Hexagonal EuFe6Ga2Ge4 from first principles

The starting structure is that of YCr6Ge6 (P6/mmm), with Y replaced by Eu, Cr replaced by Fe, and the Ge on one of its sites replaced by Ga.

VASP relaxed the atoms and the lattice in PBE+U, with PBE PAW potentials (Fe_pv, Ga_d, Ge_d, Eu), a 520 eV cutoff, Gaussian smearing of 0.1 eV, U = 6 eV on Eu f and 6×6×3 k-points along the computed cell's own vectors. The spins are collinear and spin–orbit coupling is left out, so no moment has an orbital part. An atom's moment is the part within a sphere round it, so the atoms' moments needn't add up to the cell's. In a test, such moments on V to Ni lay typically 0.2 to 0.4 μB from measured ordered moments. In a test, a search of spin orders like the one below ended with antiparallel spins for three in four known antiferromagnets, and with parallel ones for seven in eight ferromagnets.

Computing times, on virtual CPUs of a shared Intel Xeon server
Method | k-points | Work | Runs | Total CPU time
PBE+U (VASP) | 6×6×3 | 1 cell of 13 atoms, relaxed | 4 | 8 h
A total includes any relaxation, mostly from another method's geometry, and further runs for band edges, spin states, other properties or references, whose cells and meshes can differ.

The PBE+U formation energy is against the pure elements, each relaxed by the same method, and has no fitted corrections. In a test on known compounds, such values lay typically 0.05 eV per atom from measured enthalpies, and over 0.18 in one case of ten. It doesn't show whether the crystal is stable against other compounds.

The crystal is hexagonal (P6/mmm). Its 13-atom cell in fractional coordinates:
a, b, c = 5.078, 5.078, 8.34 Å; α, β, γ = 90°, 90°, 120°
Fe 0.5 0.5 0.7518
Fe 0.5 0 0.7518
Fe 0 0.5 0.7518
Fe 0.5 0.5 0.2482
Fe 0.5 0 0.2482
Fe 0 0.5 0.2482
Ga 0.6667 0.3333 0.5
Ga 0.3333 0.6667 0.5
Ge 0.6667 0.3333 0
Ge 0.3333 0.6667 0
Ge 0 0 0.6517
Ge 0 0 0.3483
Eu 0 0 0

Spin moments in μB, in the same order of atoms:
PBE+U: 1.83 1.83 1.83 1.83 1.83 1.83 −0.08 −0.08 −0.09 −0.09 −0.08 −0.08 −6.72

Property | Method and value
Net spin moment of the 13-atom cell | PBE+U gives 3.08 μB
Formation energy | PBE+U gives −0.223 eV/atom
Volume | PBE+U gives 14.33 Å³ per atom

In PBE+U the state given has antiparallel spins that don't cancel, and no gap or one of under 0.1 eV. Its spins started with sizes of 3 μB on Fe and 7 μB on Eu. The crystal was first relaxed from a start with the spin of Eu opposed to those of the 3d metals, and one other pattern of signs was then tried at that geometry. The first state is the one given. The other had antiparallel spins that don't cancel, with a net moment of 6.44 μB for this cell, and lay 166 meV per atom of Eu or Fe above it. An order that wasn't tried may lie lower. The relaxation kept the symmetry of the atoms and their starting spins. Any distortions of under 0.02 Å were then averaged out.